Relaxed structures: BiTeCl

Sheets with different numbers of (0001) layers were taken from layered BiTeCl, stacked as in the bulk. Indices refer to the conventional cell of the ordered crystal (P63mc). Each sheet stands free in vacuum, and its atoms and in-plane lattice relaxed.

BiTeCl (P63mc), relaxed in LDA (SIESTA):
{"group": "P6_3mc", "cell": {"a": 4.245, "c": 11.976}, "sites": [["Bi", "2b", "1/3", "2/3", 0.1368], ["Cl", "2a", 0, 0, 0.4984], ["Te", "2b", "1/3", "2/3", 0.7829]]}

A sheet of BiTeCl (P63mc), 1 layer, relaxed in rev-vdW-DF2 (VASP):
3
Lattice="4.2549 0 0 -2.1274 3.6848 0 0 0 16.4611" pbc="T T F"
Cl 0 0 6.538
Bi 0 2.457 8.165
Te 2.127 1.228 9.953

A sheet of BiTeCl (P63mc), 1 layer, relaxed in LDA (SIESTA):
3
Lattice="4.2173 0 0 -2.1087 3.6523 0 0 0 16.4611" pbc="T T F"
Cl 0 0 6.566
Bi 0 2.435 8.154
Te 2.109 1.217 9.936

A sheet of BiTeCl (P63mc), 2 layers, relaxed in rev-vdW-DF2 (VASP):
6
Lattice="4.2702 0 0 -2.1351 3.6981 0 0 0 22.7453" pbc="T T F"
Cl 0 0 6.52
Bi 0 2.465 8.142
Te 2.135 1.233 9.921
Cl 0 0 12.856
Bi 2.135 1.233 14.474
Te 0 2.465 16.252

A sheet of BiTeCl (P63mc), 2 layers, relaxed in LDA (SIESTA):
6
Lattice="4.2448 0 0 -2.1224 3.6761 0 0 0 22.7453" pbc="T T F"
Cl 0 0 6.724
Bi 0 2.451 8.301
Te 2.122 1.225 10.066
Cl 0 0 12.72
Bi 2.122 1.225 14.295
Te 0 2.451 16.059

A sheet of BiTeCl (P63mc), 3 layers, relaxed in rev-vdW-DF2 (VASP):
9
Lattice="4.2773 0 0 -2.1387 3.7043 0 0 0 29.0296" pbc="T T F"
Cl 0 0 6.531
Bi 0 2.47 8.149
Te 2.139 1.235 9.925
Cl 0 0 12.835
Bi 2.139 1.235 14.45
Te 0 2.47 16.223
Cl 0 0 19.138
Bi 0 2.47 20.751
Te 2.139 1.235 22.525

A sheet of BiTeCl (P63mc), 3 layers, relaxed in LDA (SIESTA):
9
Lattice="4.2569 0 0 -2.1285 3.6866 0 0 0 29.0296" pbc="T T F"
Cl 0 0 6.904
Bi 0 2.458 8.474
Te 2.128 1.229 10.233
Cl 0 0 12.87
Bi 2.128 1.229 14.445
Te 0 2.458 16.2
Cl 0 0 18.836
Bi 0 2.458 20.404
Te 2.128 1.229 22.161
